Tetragonal CaNbNO2 from first principles

This crystal was built from CaTaNO2 (I4/mcm) by replacing Ta by Nb.

How was it computed?
r2SCAN: meta-GGA DFT (VASP), gave the structure
HSE06: hybrid DFT (VASP), at the r2SCAN geometry
PBEsol: plane-wave DFT (VASP), relaxed for itself

Computing times, on virtual CPUs of a shared Intel Xeon server
Method | k-points | One run
r2SCAN (VASP) | 8×8×8 | 4.7 min on 2 CPUs
PBEsol (VASP) | 8×8×8 | 3.8 min on 1 CPU
HSE06 (VASP) | 8×8×8 | 74 min on 16 CPUs
RPA@r2SCAN (VASP) | n/a | 93 min on 16 CPUs
One run is the wall time to compute the 10-atom cell from scratch, at fixed geometry with those k-points, plus any analysis of its bands, orbitals and charges, which differs between methods. HSE06 (VASP) takes its exact exchange from every second k-point along each axis. The RPA's time for a cell covers about twenty starts of its program, on the primitive cell and several k-meshes, which count as one run.

A machine-learned potential finds that this structure, once disturbed, distorts and gains at least 37 meV per atom.

Where are the atoms?
The crystal is tetragonal (I4/mcm). Its primitive cell in extended XYZ format, in Å:
10
Lattice="-2.7369 2.7369 4.0737 2.7369 -2.7369 4.0737 2.7369 2.7369 -4.0737" pbc="T T T"
N 0 0 2.037
N 0 0 6.111
O 0.969 3.706 0
O 1.768 -0.969 4.074
O 1.768 0.969 0
O 0.969 1.768 4.074
Ca 0 2.737 2.037
Ca 2.737 0 2.037
Nb 0 0 0
Nb 0 0 4.074

What is known of its stability?
At 0 K, the machine-learned potential PET-OMat-S finds it unstable, with imaginary vibration at the zone centre (down to 300i cm⁻¹). The RPA's numerical error is about 5 meV per atom in a crystal with a clear gap and 15 in one without, or at times three times that, so it doesn't resolve smaller differences. In RPA@r2SCAN (VASP), at the r2SCAN geometry, this crystal's formation energy from the elements is −2.372 eV/atom.

What does the calculation predict?
Property | Method and value
Band gap (eV) | r2SCAN gives 0.88, HSE06 gives 1.65, PBEsol gives 0.53
Formation energy (eV/atom) | r2SCAN gives −2.540, PBEsol gives −2.379
Volume per atom (Å³) | r2SCAN gives 12.21, PBEsol gives 12.02
Harmonic-mean electron mass (m_e) | PBEsol gives 0.308
Harmonic-mean hole mass (m_e) | r2SCAN gives 0.38, PBEsol gives 0.39

In r2SCAN the gap is indirect; the valence edge is mainly N p; the conduction edge is mainly Nb d.

What has been measured?
A sample of this composition has been made, with a cell that fits Pnma (quoted by Xu et al., 2020).